Relaxed structures: HfZrGe2O8

Biaxial strain was applied to HfZrGe2O8 in the (001) plane. Positive strain is tensile. Indices refer to the conventional cell of the ordered crystal (Pmmm). The atoms and the rest of the lattice relaxed, so that the only stress is the imposed one.

HfZrGe2O8 (Pmmm), -1% biaxial strain in the (001) plane, relaxed in PBE:
{"group": "Pmmm", "cell": {"a": 3.061, "b": 6.601, "c": 6.74}, "sites": [["Ge", "1e", 0, 0.5, 0], ["Ge", "1h", 0.5, 0.5, 0.5], ["Hf", "1c", 0, 0, 0.5], ["O", "2o", 0.5, 0.3187, 0], ["O", "2p", 0.5, 0.2101, 0.5], ["O", "2q", 0, 0, 0.1976], ["O", "2r", 0, 0.5, 0.3086], ["Zr", "1b", 0.5, 0, 0]]}

HfZrGe2O8 (Pmmm), +1% biaxial strain in the (001) plane, relaxed in PBE:
{"group": "Pmmm", "cell": {"a": 3.123, "b": 6.693, "c": 6.734}, "sites": [["Ge", "1c", 0, 0, 0.5], ["Ge", "1h", 0.5, 0.5, 0.5], ["Hf", "1e", 0, 0.5, 0], ["O", "2m", 0, 0.1957, 0], ["O", "2n", 0, 0.309, 0.5], ["O", "2s", 0.5, 0, 0.3188], ["O", "2t", 0.5, 0.5, 0.208], ["Zr", "1b", 0.5, 0, 0]]}

HfZrGe2O8 (Pmmm), +2% biaxial strain in the (001) plane, relaxed in PBE:
{"group": "Pmmm", "cell": {"a": 3.154, "b": 6.671, "c": 6.801}, "sites": [["Ge", "1c", 0, 0, 0.5], ["Ge", "1h", 0.5, 0.5, 0.5], ["Hf", "1e", 0, 0.5, 0], ["O", "2m", 0, 0.1948, 0], ["O", "2n", 0, 0.3091, 0.5], ["O", "2s", 0.5, 0, 0.3188], ["O", "2t", 0.5, 0.5, 0.2069], ["Zr", "1b", 0.5, 0, 0]]}

HfZrGe2O8 (Pmmm), +2% biaxial strain in the (001) plane, other dimensions held, relaxed in PBE:
{"group": "Pmmm", "cell": {"a": 3.154, "b": 6.716, "c": 6.801}, "sites": [["Ge", "1c", 0, 0, 0.5], ["Ge", "1h", 0.5, 0.5, 0.5], ["Hf", "1e", 0, 0.5, 0], ["O", "2m", 0, 0.1949, 0], ["O", "2n", 0, 0.3097, 0.5], ["O", "2s", 0.5, 0, 0.3189], ["O", "2t", 0.5, 0.5, 0.2066], ["Zr", "1b", 0.5, 0, 0]]}
